Computed properties of NbHfSe2Te2 (P2/m)

NbHfSe2Te2 was built from TaPtSe2Te2 (P2/m; itself made from PtSe2 by substitution) by replacing Ta by Nb, then replacing Pt by Hf.

Method
Structure relaxed by rev-vdW-DF2 in the program VASP.

Computing times, on virtual CPUs of a shared server
Method | k-points | One run
rev-vdW-DF2 (VASP) | 6×10×5 | 3.1 min on 4 CPUs
r2SCAN+rVV10 (VASP) | 6×10×5 | 11 min on 2 CPUs
One run is the wall time to compute the 6-atom cell from scratch, at fixed geometry with those k-points, plus any analysis of its bands, orbitals and charges, which differs between methods.

The density of states is a broadened average over interpolated bands, and can be 20% or more from the value at the Fermi level itself.

Structure
{"space_group": "P2/m (No. 10)", "abc_angstrom": [6.361, 3.673, 6.576], "angles": [90, 92.31, 90], "sites": [["Se", "2m", 0.6727, 0, 0.2399], ["Te", "2n", 0.1846, 0.5, 0.2885], ["Nb", "1e", 0.5, 0.5, 0], ["Hf", "1a", 0, 0, 0]]}

Properties
Method | Formation energy (eV/atom) | Volume per atom (Å³) | Density of states at E_F (states/eV per atom)
rev-vdW-DF2 | −0.806 | 25.59 | 0.58

It has no band gap in rev-vdW-DF2.